Be2CdZnTe4 (Cm)

The starting structure is that of ZnTe (F-43m), with 1/2 of the Zn replaced by Be and 1/4 of the Zn replaced by Cd in one ordered arrangement.

PBEsol: plane-wave DFT (our DFT code), gave the structure
HSE06: hybrid DFT (VASP), at the PBEsol geometry
PET-OMat-S: machine-learned potential, relaxed for itself

Computing times, on virtual CPUs of a shared Intel Xeon (Granite Rapids) server
Method | k-points | One run
PBEsol (our DFT code) | 6×6×3 | 2.8 min on 1 CPU
r2SCAN (our DFT code) | 6×6×3 | 2.8 min on 1 CPU
HSE06 (VASP) | 3×3×2 | not given
PET-OMat-S | n/a | under 1 s on 1 CPU
One run is the wall time to compute the 8-atom cell from scratch, at fixed geometry with those k-points, plus any analysis of its bands, orbitals and charges, which differs between methods.

Spin-orbit coupling is left out of the properties listed below, though the crystal holds Te.

Property | Method and value
Band gap (eV) | PBEsol gives 1.76, HSE06 gives 2.69
Formation energy (eV/atom) | PBEsol gives −0.340, PET-OMat-S gives −0.391
Volume per atom (Å³) | PBEsol gives 26.13, PET-OMat-S gives 27.37
Bulk modulus (GPa) | PBEsol gives 52, PET-OMat-S gives 47
Harmonic-mean electron mass (m_e) | PBEsol gives 0.176
Harmonic-mean hole mass (m_e) | PBEsol gives 0.27

In PBEsol the gap is direct; the valence edge is mainly Te p; the conduction edge is mainly Zn s and Te s. Local-orbital revPBE+D3 in the program SIESTA disagrees on the formation energy, giving −0.213 eV/atom.

At 0 K, PBEsol finds no imaginary vibration at the zone centre.

The crystal is monoclinic (Cm). Its primitive cell in POSCAR format:
Be2CdZnTe4
1.0
6.9336 -2.0844 0.0282
6.9336 2.0844 0.0282
-1.2316 0 7.2273
Be Zn Cd Te
2 1 1 4
Direct
0.1197 0.1197 0.364
0.3762 0.3762 0.131
0.6292 0.6292 0.8869
0.8748 0.8748 0.6233
0.2967 0.2967 0.4
0.5552 0.5552 0.2001
0.8208 0.8208 0.9688
0.0774 0.0774 0.6759

Be has 4 Te at 2.41 to 2.50 Å; Zn has 4 Te at 2.62 to 2.66 Å; Cd has 4 Te at 2.76 to 2.77 Å.